Relaxed structures: Cu6Zn3Sn3S8Se4

In Cu6Zn3Sn3S8Se4, one Zn atom in 6 (site 1 of 3) was replaced by Ga or Cd. All runs used one cell of 48 atoms, in which the atoms and the lattice relaxed.

Cu6Zn3Sn3S8Se4 (Cm), relaxed in r2SCAN:
{"group": "Cm", "cell": {"a": 7.804, "b": 7.748, "c": 17.006, "beta": 103.22}, "sites": [["Cu", "4b", 0.0007, 0.2343, 0.0007], ["Cu", "4b", 0.1662, 0.264, 0.3309], ["Cu", "4b", 0.3348, 0.2502, 0.6719], ["S", "2a", 0.1165, 0.5, 0.2478], ["S", "2a", 0.4506, 0.5, 0.9168], ["S", "4b", 0.1203, 0.2565, 0.743], ["S", "4b", 0.2874, 0.2437, 0.0732], ["S", "4b", 0.4527, 0.2551, 0.4034], ["Se", "2a", 0.1361, 0, 0.2509], ["Se", "2a", 0.2797, 0, 0.5847], ["Se", "2a", 0.3029, 0.5, 0.584], ["Se", "2a", 0.4713, 0, 0.9217], ["Sn", "2a", 0.163, 0, 0.8306], ["Sn", "2a", 0.3268, 0.5, 0.1607], ["Sn", "2a", 0.4944, 0, 0.4922], ["Zn", "2a", 0.17, 0.5, 0.8285], ["Zn", "2a", 0.3372, 0, 0.1586], ["Zn", "2a", 0.4944, 0.5, 0.4874]]}

Cu6Zn3Sn3S8Se4 (Cm), relaxed in PBEsol:
{"group": "Cm", "cell": {"a": 7.76, "b": 7.708, "c": 16.848, "beta": 103.27}, "sites": [["Cu", "4b", 0.1652, 0.2497, 0.3281], ["Cu", "4b", 0.3339, 0.2364, 0.6692], ["Cu", "4b", 0.4992, 0.2654, 0.9993], ["S", "2a", 0.0506, 0, 0.0818], ["S", "2a", 0.3846, 0, 0.7507], ["S", "4b", 0.0479, 0.2435, 0.598], ["S", "4b", 0.2131, 0.258, 0.9281], ["S", "4b", 0.3803, 0.2418, 0.2582], ["Se", "2a", 0.0261, 0.5, 0.0769], ["Se", "2a", 0.1946, 0, 0.4148], ["Se", "2a", 0.2217, 0.5, 0.4139], ["Se", "2a", 0.3615, 0.5, 0.7478], ["Sn", "2a", 0.0057, 0.5, 0.5077], ["Sn", "2a", 0.1735, 0, 0.8393], ["Sn", "2a", 0.337, 0.5, 0.1693], ["Zn", "2a", 0.0058, 0, 0.513], ["Zn", "2a", 0.1624, 0.5, 0.8415], ["Zn", "2a", 0.3298, 0, 0.1715]]}

Cu6Zn3Sn3S8Se4 (Cm), relaxed in HISS:
{"group": "Cm", "cell": {"a": 7.8, "b": 7.721, "c": 17.123, "beta": 103.1}, "sites": [["Cu", "4b", 0.0005, 0.2349, 0.0005], ["Cu", "4b", 0.1664, 0.2633, 0.3308], ["Cu", "4b", 0.3341, 0.2502, 0.6712], ["S", "2a", 0.1187, 0.5, 0.2449], ["S", "2a", 0.4526, 0.5, 0.9138], ["S", "4b", 0.1211, 0.2528, 0.7456], ["S", "4b", 0.2884, 0.2473, 0.0759], ["S", "4b", 0.4542, 0.2515, 0.4062], ["Se", "2a", 0.1322, 0, 0.2488], ["Se", "2a", 0.2812, 0, 0.5823], ["Se", "2a", 0.2987, 0.5, 0.5815], ["Se", "2a", 0.4672, 0, 0.9194], ["Sn", "2a", 0.1635, 0, 0.8307], ["Sn", "2a", 0.3275, 0.5, 0.161], ["Sn", "2a", 0.4945, 0, 0.4926], ["Zn", "2a", 0.1698, 0.5, 0.8286], ["Zn", "2a", 0.3372, 0, 0.1588], ["Zn", "2a", 0.4945, 0.5, 0.4878]]}

Cu6Zn3Sn3S8Se4 (Cm), relaxed in HSE06:
{"group": "Cm", "cell": {"a": 7.843, "b": 7.772, "c": 17.167, "beta": 103.14}, "sites": [["Cu", "4b", 0.0007, 0.2349, 0.0005], ["Cu", "4b", 0.1662, 0.2634, 0.3308], ["Cu", "4b", 0.3345, 0.2502, 0.6713], ["S", "2a", 0.1184, 0.5, 0.2459], ["S", "2a", 0.4524, 0.5, 0.9148], ["S", "4b", 0.121, 0.2534, 0.7447], ["S", "4b", 0.2882, 0.2467, 0.075], ["S", "4b", 0.4536, 0.2522, 0.4053], ["Se", "2a", 0.133, 0, 0.2496], ["Se", "2a", 0.2814, 0, 0.5831], ["Se", "2a", 0.2994, 0.5, 0.5824], ["Se", "2a", 0.4679, 0, 0.9202], ["Sn", "2a", 0.1632, 0, 0.8307], ["Sn", "2a", 0.3272, 0.5, 0.1609], ["Sn", "2a", 0.4944, 0, 0.4924], ["Zn", "2a", 0.1697, 0.5, 0.8286], ["Zn", "2a", 0.337, 0, 0.1588], ["Zn", "2a", 0.4945, 0.5, 0.4878]]}

Ga substituting for Zn (site 1 of 3) in Cu6Zn3Sn3S8Se4 (Cm), 1 in 6, relaxed in r2SCAN:
48
Lattice="0 7.8118 0 -7.8154 0 -0.0027 0.0155 -3.9059 16.4993" pbc="T T T"
S -1.97 1.766 1.186
S -5.877 2.036 1.198
S -5.877 5.776 1.198
S -1.97 6.045 1.186
Sn -5.833 0 2.582
Ga -2.01 0 2.633
Sn -1.886 3.906 2.598
Zn -5.908 3.906 2.664
S -3.824 0 4.098
S -7.73 3.906 4.127
Se -3.965 3.906 4.146
Se -0.1 0 4.155
Cu -3.885 1.86 5.454
Cu -0.001 2.074 5.482
Cu -0.001 5.737 5.482
Cu -3.885 5.952 5.454
S -5.851 1.892 6.649
S -5.851 5.92 6.649
S -1.952 1.996 6.675
S -1.952 5.816 6.675
Zn -5.854 0 8.052
Sn -1.933 0 8.133
Sn -5.839 3.906 8.099
Zn -1.952 3.906 8.063
Se -3.986 0 9.647
Se -0.069 3.906 9.644
Se -7.707 0 9.653
Se -3.813 3.906 9.656
Cu -7.799 -1.953 11.08
Cu -3.894 -1.951 11.084
Cu -7.799 1.953 11.08
Cu -3.894 1.951 11.084
S -5.849 -1.987 12.258
S -1.939 -1.895 12.258
S -1.939 1.895 12.258
S -5.849 1.987 12.258
Zn -5.904 3.906 13.615
Sn -5.838 0 13.737
Zn -1.995 0 13.669
Sn -1.929 3.906 13.689
S -7.729 3.906 15.09
S -3.815 0 15.167
Se -0.107 0 15.247
Se -4.01 3.906 15.167
Cu -7.798 -2.096 16.491
Cu -3.905 -1.866 16.493
Cu -3.905 1.866 16.493
Cu -7.798 2.096 16.491

Ga substituting for Zn (site 1 of 3) in Cu6Zn3Sn3S8Se4 (Cm), 1 in 6, relaxed in PBEsol:
48
Lattice="0 7.7663 0 -7.7737 0 -0.0012 0.0122 -3.8832 16.3453" pbc="T T T"
S -1.957 1.783 1.158
S -5.844 2.041 1.162
S -5.844 5.725 1.162
S -1.957 5.983 1.158
Sn -5.799 0 2.55
Ga -1.998 0 2.61
Zn -5.885 3.883 2.623
Sn -1.886 3.883 2.605
S -3.801 0 4.087
Se -0.097 0 4.14
S -7.678 3.883 4.107
Se -3.971 3.883 4.13
Cu -3.868 1.847 5.406
Cu -0.002 2.057 5.428
Cu -0.002 5.709 5.428
Cu -3.868 5.919 5.406
S -5.823 1.868 6.564
S -1.943 1.997 6.589
S -1.943 5.77 6.589
S -5.823 5.899 6.564
Zn -5.826 0 7.971
Sn -5.81 3.883 8.027
Zn -1.944 3.883 7.982
Sn -1.923 0 8.062
Se -7.649 0 9.587
Se -3.985 0 9.578
Se -3.778 3.883 9.587
Se -0.087 3.883 9.574
Cu -7.759 -1.943 10.98
Cu -3.876 -1.94 10.983
Cu -7.759 1.943 10.98
Cu -3.876 1.94 10.983
S -5.819 -1.994 12.126
S -1.931 -1.87 12.12
S -1.931 1.87 12.12
S -5.819 1.994 12.126
Zn -1.988 0 13.532
Zn -5.875 3.883 13.499
Sn -5.807 0 13.608
Sn -1.919 3.883 13.563
S -3.778 0 15.041
S -7.676 3.883 14.982
Se -0.125 0 15.119
Se -4 3.883 15.058
Cu 0.013 -2.075 16.34
Cu -3.884 -1.851 16.34
Cu -3.884 1.851 16.34
Cu 0.013 2.075 16.34

Ga substituting for Zn (site 1 of 3) in Cu6Zn3Sn3S8Se4 (Cm), 1 in 6, relaxed in HSE06:
48
Lattice="0 7.8281 0 -7.8567 0 0.0003 0.0091 -3.914 16.6669" pbc="T T T"
S -1.976 1.792 1.233
S -5.904 2.004 1.239
S -5.904 5.824 1.239
S -1.976 6.036 1.233
Sn -5.871 0 2.637
Ga -2.022 0 2.646
Zn -5.942 3.914 2.684
Sn -1.911 3.914 2.651
S -3.843 0 4.094
S -7.784 3.914 4.141
Se -0.113 0 4.165
Se -3.993 3.914 4.178
Cu -3.908 1.87 5.513
Cu -0.009 2.075 5.532
Cu -0.009 5.753 5.532
Cu -3.908 5.958 5.513
S -5.888 1.919 6.751
S -1.965 1.975 6.777
S -5.888 5.909 6.751
S -1.965 5.853 6.777
Zn -5.889 0 8.144
Sn -1.945 0 8.22
Sn -5.873 3.914 8.185
Zn -1.965 3.914 8.151
Se -7.772 0 9.73
Se -3.988 0 9.72
Se -3.856 3.914 9.726
Se -0.05 3.914 9.711
Cu -7.843 -1.958 11.186
Cu -3.917 -1.954 11.188
Cu -7.843 1.958 11.186
Cu -3.917 1.954 11.188
S -5.881 -1.963 12.414
S -1.952 -1.926 12.411
S -1.952 1.926 12.411
S -5.881 1.963 12.414
Zn -2.004 0 13.813
Zn -5.933 3.914 13.759
Sn -1.944 3.914 13.83
Sn -5.874 0 13.878
S -7.798 3.914 15.211
S -3.869 0 15.284
Se -4.007 3.914 15.297
Se -0.08 0 15.375
Cu -7.847 -2.105 16.66
Cu -3.931 -1.876 16.66
Cu -3.931 1.876 16.66
Cu -7.847 2.105 16.66

Cd substituting for Zn (site 1 of 3) in Cu6Zn3Sn3S8Se4 (Cm), 1 in 6, relaxed in r2SCAN:
48
Lattice="0 7.7899 0 -7.8392 0 0.0087 -0.0087 -3.8949 16.5786" pbc="T T T"
S -1.959 2.004 1.097
S -1.959 5.786 1.097
S -5.884 1.992 1.229
S -5.884 5.798 1.229
Cd -2.019 0 2.631
Zn -5.94 3.895 2.638
Sn -1.93 3.895 2.639
Sn -5.857 0 2.695
S -7.788 3.895 4.109
S -3.968 0 4.233
Se -3.994 3.895 4.156
Se -7.829 0 4.286
Cu -3.949 1.881 5.536
Cu -0.005 2.1 5.524
Cu -0.005 5.69 5.524
Cu -3.949 5.909 5.536
S -5.897 1.932 6.743
S -1.975 1.992 6.699
S -1.975 5.798 6.699
S -5.897 5.858 6.743
Zn -5.891 0 8.103
Zn -1.97 3.895 8.09
Sn -1.952 0 8.163
Sn -5.874 3.895 8.221
Se -7.753 0 9.708
Se -4.004 0 9.689
Se -3.812 3.895 9.714
Se -0.105 3.895 9.7
Cu -3.907 -1.942 11.141
Cu -0.006 -1.945 11.139
Cu -3.907 1.942 11.141
Cu -0.006 1.945 11.139
S -5.875 -2.007 12.299
S -1.956 -1.897 12.324
S -1.956 1.897 12.324
S -5.875 2.007 12.299
Sn -5.866 0 13.721
Zn -2.011 0 13.734
Zn -5.928 3.895 13.726
Sn -1.946 3.895 13.769
S -3.889 0 15.159
Se -0.06 0 15.234
S -7.776 3.895 15.196
Se -4.011 3.895 15.275
Cu -7.808 -2.056 16.556
Cu -3.971 -1.814 16.555
Cu -3.971 1.814 16.555
Cu -7.808 2.056 16.556

Cd substituting for Zn (site 1 of 3) in Cu6Zn3Sn3S8Se4 (Cm), 1 in 6, relaxed in PBEsol:
48
Lattice="0 7.7452 0 -7.7902 0 0.0083 -0.008 -3.8726 16.4275" pbc="T T T"
S -1.948 1.979 1.068
S -1.948 5.766 1.068
S -5.848 1.995 1.195
S -5.848 5.75 1.195
Cd -2.004 0 2.605
Zn -5.907 3.873 2.612
Sn -1.917 3.873 2.62
Sn -5.816 0 2.666
S -7.724 3.873 4.098
Se -3.985 3.873 4.14
S -3.925 0 4.214
Se -7.791 0 4.265
Cu -3.924 1.87 5.483
Cu -0.005 2.083 5.473
Cu -0.005 5.662 5.473
Cu -3.924 5.875 5.483
S -1.963 1.99 6.615
S -1.963 5.755 6.615
S -5.861 1.909 6.66
S -5.861 5.836 6.66
Zn -5.854 0 8.023
Zn -1.957 3.873 8.007
Sn -1.939 0 8.092
Sn -5.835 3.873 8.148
Se -7.688 0 9.642
Se -3.994 0 9.623
Se -3.77 3.873 9.646
Se -0.12 3.873 9.632
Cu -7.794 -1.935 11.046
Cu -3.882 -1.931 11.04
Cu -7.794 1.935 11.046
Cu -3.882 1.931 11.04
S -5.837 -2.01 12.168
S -1.943 -1.873 12.191
S -1.943 1.873 12.191
S -5.837 2.01 12.168
Sn -5.83 0 13.595
Zn -2.001 0 13.607
Zn -5.891 3.873 13.602
Sn -1.933 3.873 13.646
S -3.852 0 15.043
Se -0.073 0 15.118
S -7.712 3.873 15.081
Se -3.999 3.873 15.16
Cu -7.762 -2.042 16.405
Cu -3.944 -1.805 16.403
Cu -3.944 1.805 16.403
Cu -7.762 2.042 16.405

Cd substituting for Zn (site 1 of 3) in Cu6Zn3Sn3S8Se4 (Cm), 1 in 6, relaxed in HISS:
48
Lattice="0 7.765 0 -7.8384 0 0.0104 -0.012 -3.8825 16.6805" pbc="T T T"
S -1.958 2.014 1.158
S -1.958 5.751 1.158
S -5.882 1.952 1.287
S -5.882 5.813 1.287
Sn -5.863 0 2.72
Cd -2.018 0 2.652
Zn -5.939 3.883 2.659
Sn -1.933 3.883 2.656
S -7.819 3.883 4.083
Se -3.968 3.883 4.142
S -3.987 0 4.201
Se -7.816 0 4.27
Cu -3.949 1.879 5.562
Cu -0.008 2.086 5.551
Cu -0.008 5.679 5.551
Cu -3.949 5.886 5.562
S -5.898 1.949 6.823
S -1.976 1.957 6.788
S -5.898 5.816 6.823
S -1.976 5.808 6.788
Zn -1.971 3.883 8.15
Zn -5.892 0 8.155
Sn -1.954 0 8.218
Sn -5.874 3.883 8.269
Se -7.776 0 9.725
Se -3.981 0 9.706
Se -3.839 3.883 9.735
Se -0.08 3.883 9.719
Cu -7.844 -1.939 11.206
Cu -3.907 -1.937 11.199
Cu -7.844 1.939 11.206
Cu -3.907 1.937 11.199
S -5.874 -1.968 12.42
S -1.955 -1.921 12.445
S -1.955 1.921 12.445
S -5.874 1.968 12.42
Sn -5.872 0 13.819
Zn -2.012 0 13.824
Zn -5.928 3.883 13.809
Sn -1.952 3.883 13.857
S -3.915 0 15.214
S -7.807 3.883 15.239
Se -0.044 0 15.3
Se -3.989 3.883 15.329
Cu -7.811 -2.047 16.661
Cu -3.972 -1.816 16.659
Cu -3.972 1.816 16.659
Cu -7.811 2.047 16.661

Cd substituting for Zn (site 1 of 3) in Cu6Zn3Sn3S8Se4 (Cm), 1 in 6, relaxed in HSE06:
48
Lattice="0 7.8145 0 -7.8799 0 0.0097 -0.0106 -3.9073 16.7245" pbc="T T T"
S -1.969 2.022 1.146
S -1.969 5.792 1.146
S -5.914 1.971 1.273
S -5.914 5.843 1.273
Sn -5.891 0 2.725
Cd -2.025 0 2.658
Zn -5.969 3.907 2.664
Sn -1.943 3.907 2.663
S -7.853 3.907 4.111
S -4 0 4.228
Se -3.993 3.907 4.168
Se -7.859 0 4.295
Cu -3.968 1.889 5.578
Cu -0.007 2.101 5.566
Cu -0.007 5.714 5.566
Cu -3.968 5.925 5.578
S -5.928 1.958 6.826
S -1.985 1.974 6.791
S -1.985 5.84 6.791
S -5.928 5.857 6.826
Zn -5.923 0 8.176
Sn -1.963 0 8.24
Zn -1.982 3.907 8.169
Sn -5.904 3.907 8.29
Se -4.007 0 9.746
Se -7.813 0 9.765
Se -3.855 3.907 9.774
Se -0.084 3.907 9.758
Cu -7.886 -1.952 11.236
Cu -3.929 -1.949 11.23
Cu -3.929 1.949 11.23
Cu -7.886 1.952 11.236
S -5.906 -1.986 12.439
S -5.906 1.986 12.439
S -1.967 -1.928 12.461
S -1.967 1.928 12.461
Zn -5.958 3.907 13.847
Sn -5.901 0 13.854
Zn -2.021 0 13.857
Sn -1.96 3.907 13.892
S -3.93 0 15.268
S -7.841 3.907 15.296
Se -0.046 0 15.353
Se -4.013 3.907 15.384
Cu -7.852 -2.06 16.704
Cu -3.992 -1.826 16.703
Cu -3.992 1.826 16.703
Cu -7.852 2.06 16.704
